Crystal record: InAl2BAs4 (Cm)

InAl2BAs4 was derived from InAl2BN4 (Cm; itself made from AlN by substitution) by replacing N by As.

Structure relaxed by r2SCAN in the program VASP. Also run on that structure: LAK (VASP). Relaxed separately: PBEsol (VASP) and the machine-learned potential MACE-MPA-0.

Computing times, on virtual CPUs of a shared Intel Xeon server
Method | k-points | One run
r2SCAN (VASP) | 7×4×7 | not given
r2SCAN (GPAW) | 7×4×7 | 6.8 min on 8 CPUs
PBEsol (VASP) | 7×4×7 | not given
LAK (VASP) | 7×4×7 | not given
MACE-MPA-0 | n/a | under 1 s on 1 CPU
One run is the wall time to compute the 8-atom cell from scratch, at fixed geometry with those k-points, plus any analysis of its bands, orbitals and charges, which differs between methods.

Property | Method and value
Band gap (eV) | r2SCAN gives 0.28, PBEsol gives 0.05, LAK gives 0.47
Formation energy (eV/atom) | r2SCAN gives −0.230, PBEsol gives −0.078, MACE-MPA-0 gives −0.108
Volume per atom (Å³) | r2SCAN gives 21.78, PBEsol gives 21.62, MACE-MPA-0 gives 22.64
Bulk modulus (GPa) | MACE-MPA-0 gives 67
Harmonic-mean electron mass (m_e) | LAK gives 0.211
Harmonic-mean hole mass (m_e) | LAK gives 0.27

The r2SCAN gap is so narrow that the bands may be crossed or inverted. The hybrid HSE06@PBE in the program GPAW has no result, as it needs a gap in the underlying bands, and they have none.

At 0 K, MACE-MPA-0 finds no imaginary vibration in a supercell of 32 atoms.

The crystal is monoclinic, Cm (No. 8), with a = 14.690 Å, b = 3.923 Å, c = 6.813 Å, β = 117.4°. Its sites are B 2a (0.9989, 0, 0.341); As 2a (0.5514, 0, 0.240), 2a (0.3109, 0, 0.626), 2a (0.0523, 0, 0.693), 2a (0.8357, 0, 0.187); Al 2a (0.7437, 0, 0.408), 2a (0.4954, 0, 0.825); In 2a (0.2517, 0, 0.921). Al has 4 As at 2.38 to 2.56 Å; In has 4 As at 2.53 to 2.61 Å; B has 4 As at 2.13 to 2.32 Å.